Relaxed structures: Sn3O4

In Sn3O4, every Sn atom was replaced by Si or Ge. Each began in the structure of Sn3O4, and the atoms and the lattice relaxed within its symmetry.

Si3O4 (Pbam), relaxed in r2SCAN (VASP):
{"group": "Pbam", "cell": {"a": 6.855, "b": 7.833, "c": 2.601}, "sites": [["O", "4g", 0.2378, 0.1115, 0], ["O", "4h", 0.0812, 0.8683, 0.5], ["Si", "2a", 0, 0, 0], ["Si", "4h", 0.087, 0.6326, 0.5]]}

Si3O4 (Pbam), relaxed in PBEsol (VASP):
{"group": "Pbam", "cell": {"a": 6.844, "b": 7.866, "c": 2.61}, "sites": [["O", "4g", 0.2372, 0.1124, 0], ["O", "4h", 0.0831, 0.8687, 0.5], ["Si", "2a", 0, 0, 0], ["Si", "4h", 0.0856, 0.6335, 0.5]]}

Si3O4 (Pbam), relaxed in MS-PBEl (VASP):
{"group": "Pbam", "cell": {"a": 6.926, "b": 7.889, "c": 2.613}, "sites": [["O", "4g", 0.2386, 0.1108, 0], ["O", "4h", 0.0803, 0.8685, 0.5], ["Si", "2a", 0, 0, 0], ["Si", "4h", 0.087, 0.6319, 0.5]]}

Ge3O4 (Pbam), relaxed in r2SCAN (VASP):
{"group": "Pbam", "cell": {"a": 7.406, "b": 8.431, "c": 2.911}, "sites": [["Ge", "2a", 0, 0, 0], ["Ge", "4h", 0.1459, 0.6613, 0.5], ["O", "4g", 0.1765, 0.1647, 0], ["O", "4h", 0.1246, 0.8987, 0.5]]}

Ge3O4 (Pbam), relaxed in PBEsol (VASP):
{"group": "Pbam", "cell": {"a": 7.344, "b": 8.395, "c": 2.921}, "sites": [["Ge", "2a", 0, 0, 0], ["Ge", "4h", 0.1457, 0.6607, 0.5], ["O", "4g", 0.1732, 0.1688, 0], ["O", "4h", 0.1293, 0.9007, 0.5]]}

Ge3O4 (Pbam), relaxed in MS-PBEl (VASP):
{"group": "Pbam", "cell": {"a": 7.142, "b": 8.779, "c": 2.912}, "sites": [["Ge", "2a", 0, 0, 0], ["Ge", "4h", 0.1149, 0.6619, 0.5], ["O", "4g", 0.2023, 0.1484, 0], ["O", "4h", 0.1169, 0.8936, 0.5]]}
